Relaxed structures: Hf

A uniaxial stress strained pure Hf along [11-20]. Positive strain is tensile. The atoms and the rest of the lattice relaxed, so that the only stress is the imposed one.

Hf (P63/mmc), -1% uniaxial strain along [11-20], relaxed in r2SCAN (VASP):
{"group": "Cmcm", "cell": {"a": 3.161, "b": 5.549, "c": 5.045}, "sites": [["Hf", "4c", 0, 0.3352, 0.25]]}

Hf (P63/mmc), -1% uniaxial strain along [11-20], relaxed in PBE (VASP):
{"group": "Cmcm", "cell": {"a": 3.169, "b": 5.562, "c": 5.07}, "sites": [["Hf", "4c", 0, 0.3349, 0.25]]}

Hf (P63/mmc), +1% uniaxial strain along [11-20], relaxed in r2SCAN (VASP):
{"group": "Cmcm", "cell": {"a": 3.225, "b": 5.512, "c": 5.022}, "sites": [["Hf", "4c", 0, 0.3316, 0.75]]}

Hf (P63/mmc), +1% uniaxial strain along [11-20], relaxed in PBE (VASP):
{"group": "Cmcm", "cell": {"a": 3.233, "b": 5.527, "c": 5.045}, "sites": [["Hf", "4c", 0, 0.3319, 0.75]]}

Hf (P63/mmc), +2% uniaxial strain along [11-20], relaxed in r2SCAN (VASP):
{"group": "Cmcm", "cell": {"a": 3.257, "b": 5.494, "c": 5.012}, "sites": [["Hf", "4c", 0, 0.33, 0.75]]}

Hf (P63/mmc), +2% uniaxial strain along [11-20], relaxed in PBE (VASP):
{"group": "Cmcm", "cell": {"a": 3.265, "b": 5.509, "c": 5.033}, "sites": [["Hf", "4c", 0, 0.3304, 0.75]]}

Hf (P63/mmc), +2% uniaxial strain along [11-20], other dimensions held, relaxed in r2SCAN (VASP):
{"group": "Cmcm", "cell": {"a": 3.257, "b": 5.531, "c": 5.034}, "sites": [["Hf", "4c", 0, 0.3308, 0.75]]}

Hf (P63/mmc), +2% uniaxial strain along [11-20], other dimensions held, relaxed in PBE (VASP):
{"group": "Cmcm", "cell": {"a": 3.265, "b": 5.544, "c": 5.057}, "sites": [["Hf", "4c", 0, 0.3311, 0.75]]}
